Crystal record: IrCo4Ni3 (C2/m)

The starting structure is a calculated one from the Alexandria database (agm003561574).

How was it computed?
VASP relaxed the cell in r2SCAN, with PBE PAW potentials (Co, Ni, Ir), a 500 eV cutoff, Gaussian smearing of 0.1 eV. That geometry also served for SOGGA (VASP). A copy was also relaxed with PBEsol (VASP) and the machine-learned potential SevenNet-l3i5.

Computing times, on virtual CPUs of a shared Intel Xeon server
Method | k-points | One run
r2SCAN (VASP) | 14×8×14 | not given
PBEsol (VASP) | 14×8×14 | not given
SOGGA (VASP) | 14×8×14 | not given
SevenNet-l3i5 | n/a | under 1 s on 1 CPU
PBEsol+DMFT (w2dynamics) | 14×8×14 | 17 min on 16 CPUs
One run is the wall time to compute the 8-atom cell from scratch, at fixed geometry with those k-points, plus any analysis of its bands, orbitals and charges, which differs between methods. DMFT's k-points and times are for primitive cells, which can have fewer atoms, and one run covers its bands and all the iterations of its loop.

r2SCAN tends to overstate a metal's moments. SOGGA is a GGA for solids, which keeps the gradient expansion to second order. The density of states is a broadened average over interpolated bands, and can be 20% or more from the value at the Fermi level itself. The spins were started parallel, and another order may lie lower.

Where are the atoms?
Monoclinic, C2/m (No. 12), with a = 16.509 Å, b = 2.544 Å, c = 4.304 Å, β = 94.0°
Co 4i (0.1283, 0, 0.373), 4i (0.3719, 0, 0.123)
Ni 2a (0, 0, 0), 4i (0.7502, 0, 0.249)
Ir 2d (0, 1/2, 1/2)

What does the calculation predict?
Property | Method and value
Formation energy (eV/atom) | r2SCAN gives 0.022, PBEsol gives 0.040, SevenNet-l3i5 gives 0.022
Spin moment per atom (μB) | r2SCAN gives 1.25, PBEsol gives 1.09, SOGGA gives 1.12
Volume per atom (Å³) | r2SCAN gives 11.27, PBEsol gives 10.99, SevenNet-l3i5 gives 11.24
Bulk modulus (GPa) | SevenNet-l3i5 gives 228
Density of states at E_F (states/eV per atom) | r2SCAN gives 1.04, PBEsol gives 1.18, SOGGA gives 1.19

It has no band gap in r2SCAN, and the states at the Fermi level are mainly Co d and Ni d. Dynamical mean-field theory (PBEsol+DMFT in w2dynamics; U = 7.3 eV and J = 0.88 eV on Co d; U = 8.5 eV and J = 0.93 eV on Ni d) describes the paramagnet at 600 K. Such results depend on U and J. The paramagnet is a metal whose quasiparticles are damped, so its mass enhancement is rough. It has a mass enhancement of 2.4 and unscreened d moments of up to 1.0 μB.

What is known of its stability?
At 0 K, SevenNet-l3i5 finds no imaginary vibration in a supercell of 64 atoms. In r2SCAN it is unstable against its elements.